Relaxed structures: BaAl2S4

In BaAl2S4, every Ba atom was replaced by Ca, Sr or Pb. Each began in the structure of BaAl2S4, and the atoms and the lattice relaxed within its symmetry.

BaAl2S4 (I422), relaxed in SG4 (VASP):
{"group": "I422", "cell": {"a": 7.663, "c": 5.859}, "sites": [["Al", "4c", 0, 0.5, 0], ["Ba", "2a", 0, 0, 0], ["S", "8j", 0.159, 0.341, 0.75]]}

BaAl2S4 (I422), relaxed in PBEsol+SOC (our DFT code):
{"group": "I422", "cell": {"a": 7.671, "c": 5.878}, "sites": [["Al", "4c", 0, 0.5, 0], ["Ba", "2a", 0, 0, 0], ["S", "8j", 0.1589, 0.3411, 0.75]]}

BaAl2S4 (I422), relaxed in revTPSS (VASP):
{"group": "I422", "cell": {"a": 7.767, "c": 5.911}, "sites": [["Al", "4c", 0, 0.5, 0], ["Ba", "2a", 0, 0, 0], ["S", "8j", 0.1567, 0.3433, 0.75]]}

BaAl2S4 (I422), relaxed in HISS (our DFT code):
{"group": "I422", "cell": {"a": 7.783, "c": 5.882}, "sites": [["Al", "4c", 0, 0.5, 0], ["Ba", "2a", 0, 0, 0], ["S", "8j", 0.1544, 0.3456, 0.75]]}

BaAl2S4 (I422), relaxed in optB88-vdW (CP2K):
{"group": "I422", "cell": {"a": 7.832, "c": 5.914}, "sites": [["Al", "4c", 0, 0.5, 0], ["Ba", "2a", 0, 0, 0], ["S", "8j", 0.1555, 0.3445, 0.75]]}

CaAl2S4 (I422), relaxed in HSE06 (our DFT code):
{"group": "I422", "cell": {"a": 7.239, "c": 5.883}, "sites": [["Al", "4c", 0, 0.5, 0], ["Ca", "2a", 0, 0, 0], ["S", "8j", 0.167, 0.333, 0.75]]}

CaAl2S4 (I422), relaxed in SG4 (VASP):
{"group": "I422", "cell": {"a": 7.094, "c": 5.844}, "sites": [["Al", "4c", 0, 0.5, 0], ["Ca", "2a", 0, 0, 0], ["S", "8j", 0.1718, 0.3282, 0.75]]}

CaAl2S4 (I422), relaxed in PBEsol+SOC (our DFT code):
{"group": "I422", "cell": {"a": 7.111, "c": 5.862}, "sites": [["Al", "4c", 0, 0.5, 0], ["Ca", "2a", 0, 0, 0], ["S", "8j", 0.1714, 0.3286, 0.75]]}

CaAl2S4 (I422), relaxed in revTPSS (VASP):
{"group": "I422", "cell": {"a": 7.179, "c": 5.895}, "sites": [["Al", "4c", 0, 0.5, 0], ["Ca", "2a", 0, 0, 0], ["S", "8j", 0.1695, 0.3305, 0.75]]}

CaAl2S4 (I422), relaxed in HISS (our DFT code):
{"group": "I422", "cell": {"a": 7.225, "c": 5.866}, "sites": [["Al", "4c", 0, 0.5, 0], ["Ca", "2a", 0, 0, 0], ["S", "8j", 0.1662, 0.3338, 0.75]]}

SrAl2S4 (I422), relaxed in SG4 (VASP):
{"group": "I422", "cell": {"a": 7.361, "c": 5.854}, "sites": [["Al", "4c", 0, 0.5, 0], ["S", "8j", 0.1655, 0.3345, 0.75], ["Sr", "2a", 0, 0, 0]]}

SrAl2S4 (I422), relaxed in PBEsol+SOC (our DFT code):
{"group": "I422", "cell": {"a": 7.366, "c": 5.871}, "sites": [["Al", "4c", 0, 0.5, 0], ["S", "8j", 0.1655, 0.3345, 0.75], ["Sr", "2a", 0, 0, 0]]}

SrAl2S4 (I422), relaxed in revTPSS (VASP):
{"group": "I422", "cell": {"a": 7.451, "c": 5.905}, "sites": [["Al", "4c", 0, 0.5, 0], ["S", "8j", 0.1633, 0.3367, 0.75], ["Sr", "2a", 0, 0, 0]]}

SrAl2S4 (I422), relaxed in HISS (our DFT code):
{"group": "I422", "cell": {"a": 7.468, "c": 5.876}, "sites": [["Al", "4c", 0, 0.5, 0], ["S", "8j", 0.1609, 0.3391, 0.75], ["Sr", "2a", 0, 0, 0]]}

PbAl2S4 (I422), relaxed in SG4 (VASP):
{"group": "I422", "cell": {"a": 7.275, "c": 5.866}, "sites": [["Al", "4c", 0, 0.5, 0], ["Pb", "2a", 0, 0, 0], ["S", "8j", 0.1675, 0.3325, 0.75]]}

PbAl2S4 (I422), relaxed in PBEsol+SOC (our DFT code):
{"group": "I422", "cell": {"a": 7.3, "c": 5.885}, "sites": [["Al", "4c", 0, 0.5, 0], ["Pb", "2a", 0, 0, 0], ["S", "8j", 0.167, 0.333, 0.75]]}

PbAl2S4 (I422), relaxed in revTPSS (VASP):
{"group": "I422", "cell": {"a": 7.341, "c": 5.916}, "sites": [["Al", "4c", 0, 0.5, 0], ["Pb", "2a", 0, 0, 0], ["S", "8j", 0.1658, 0.3342, 0.75]]}

PbAl2S4 (I422), relaxed in HISS (our DFT code):
{"group": "I422", "cell": {"a": 7.396, "c": 5.883}, "sites": [["Al", "4c", 0, 0.5, 0], ["Pb", "2a", 0, 0, 0], ["S", "8j", 0.1625, 0.3375, 0.75]]}

PbAl2S4 (I422), relaxed in optB88-vdW (CP2K):
{"group": "I422", "cell": {"a": 7.539, "c": 5.916}, "sites": [["Al", "4c", 0, 0.5, 0], ["Pb", "2a", 0, 0, 0], ["S", "8j", 0.1615, 0.3385, 0.75]]}

SrAl2S4 (I422), held on the lattice of BaAl2S4, relaxed in SG4 (VASP):
{"group": "I422", "cell": {"a": 7.663, "c": 5.859}, "sites": [["Al", "4c", 0, 0.5, 0], ["S", "8j", 0.1599, 0.3401, 0.75], ["Sr", "2a", 0, 0, 0]]}

SrAl2S4 (I422), held on the lattice of BaAl2S4, relaxed in PBEsol+SOC (our DFT code):
{"group": "I422", "cell": {"a": 7.672, "c": 5.878}, "sites": [["Al", "4c", 0, 0.5, 0], ["S", "8j", 0.1598, 0.3402, 0.75], ["Sr", "2a", 0, 0, 0]]}

SrAl2S4 (I422), held on the lattice of BaAl2S4, relaxed in revTPSS (VASP):
{"group": "I422", "cell": {"a": 7.767, "c": 5.911}, "sites": [["Al", "4c", 0, 0.5, 0], ["S", "8j", 0.1576, 0.3424, 0.75], ["Sr", "2a", 0, 0, 0]]}

SrAl2S4 (I422), held on the lattice of BaAl2S4, relaxed in HISS (our DFT code):
{"group": "I422", "cell": {"a": 7.783, "c": 5.882}, "sites": [["Al", "4c", 0, 0.5, 0], ["S", "8j", 0.1553, 0.3447, 0.75], ["Sr", "2a", 0, 0, 0]]}
